Crystal record: Ba4Zn2Bi3Sb (Cm)

Ba4Zn2Bi3Sb was derived from Ba2ZnBi2 (Ibam) by replacing 25% of the Bi by Sb in an ordered pattern.

VASP relaxed the cell in PBE, with PBE PAW potentials (Zn, Sb, Ba_sv, Bi_d), a 450 eV cutoff, Gaussian smearing of 0.02 eV. A copy was also relaxed with the machine-learned potential PET-OMAD-S.

Computing times, on virtual CPUs of a shared server
Method | k-points | One run
PBE (VASP) | 5×5×5 | 3.1 min on 6 CPUs
PET-OMAD-S | n/a | under 1 s on 1 CPU
One run is the wall time to compute the 10-atom cell from scratch, at fixed geometry with those k-points, plus any analysis of its bands, orbitals and charges, which differs between methods.

Spin-orbit coupling is left out of the properties listed below, though the crystal holds Bi.

The crystal is monoclinic (Cm). Its primitive cell in extended XYZ format, in Å:
10
Lattice="-3.6616 7.2343 3.5859 3.6616 -7.2343 3.5859 3.7094 7.2585 -3.5859" pbc="T T T"
Zn 3.699 -0.013 1.818
Zn 0.037 7.221 1.768
Ba 1.557 1.995 0
Ba 2.18 5.303 3.586
Ba 1.491 -1.942 3.586
Ba 2.19 9.19 0
Sb 1.533 5.635 0
Bi 2.139 1.658 3.586
Bi 5.235 1.656 0
Bi -1.513 5.59 3.586

Band gap (eV): PBE gives 0.15
Formation energy (eV/atom): PBE gives −0.780, PET-OMAD-S gives −0.783
Volume per atom (Å³): PBE gives 38.31, PET-OMAD-S gives 36.07
Bulk modulus (GPa): PET-OMAD-S gives 29

At 0 K, PET-OMAD-S finds no imaginary vibration in a supercell of 80 atoms.